CaPdGa2Ge (I4mm)

The starting structure is a calculated one from the Open Quantum Materials Database.

Method
Our DFT code relaxed the cell in r2SCAN, with our DFT code's soft PAW datasets, plane waves to 500 eV, Gaussian smearing of 0.1 eV. That geometry also served for RPA@r2SCAN (VASP). A copy was also relaxed with the hybrid HSE06 (our DFT code) and PBEsol (our DFT code).

Computing times, on virtual CPUs of a shared AMD EPYC server
Method | k-points | One run
r2SCAN (our DFT code) | 10×10×10 | 91 s on 1 CPU
r2SCAN (GPAW) | 10×10×10 | not given
PBEsol (our DFT code) | 10×10×10 | 56 s on 1 CPU
r2SCAN+rVV10+SOC (our DFT code) | 10×10×10 | 1.9 min on 2 CPUs
HSE06 (our DFT code) | 8×8×8 | 2.1 min on 6 CPUs
HISS (our DFT code) | 8×8×8 | 93 s on 6 CPUs
RPA@r2SCAN (VASP) | n/a | not given
One run is the wall time to compute the 5-atom cell from scratch, at fixed geometry with those k-points, plus any analysis of its bands, orbitals and charges, which differs between methods. The RPA's time for a cell covers about twenty starts of its program, on the primitive cell and several k-meshes, which count as one run.

The RPA's numerical error is about 5 meV per atom in a crystal with a clear gap and 15 in one without, or at times three times that, so it doesn't resolve smaller differences. HSE06 tends to make a metal's bands too wide and its moments too large, so a GGA is often nearer to measurement. The density of states is a broadened average over interpolated bands, and can be 20% or more from the value at the Fermi level itself.

Structure
{"space_group": "I4mm (No. 107)", "abc_angstrom": [4.103, 4.103, 11.34], "angles": [90, 90, 90], "sites": [["Ca", "2a", 0, 0, 0.9978], ["Ga", "4b", 0, 0.5, 0.2475], ["Ge", "2a", 0, 0, 0.3974], ["Pd", "2a", 0, 0, 0.6181]]}

Stability
At 0 K, PBEsol finds no imaginary vibration at the zone centre.

Properties
Property | r2SCAN | HSE06 | PBEsol | RPA@r2SCAN
Formation energy (eV/atom) | −0.639 | −0.677 | −0.631 | −0.601
Volume per atom (Å³) | 19.09 | 19.20 | 18.83 | n/a
Density of states at E_F (states/eV per atom) | 0.30 | 0.22 | 0.33 | n/a
Highest phonon at Γ (cm⁻¹) | n/a | n/a | 232 | n/a

It has no band gap in r2SCAN. It has none in HSE06 or HISS either. GAM in the program VASP disagrees on the formation energy, giving −0.387 eV/atom.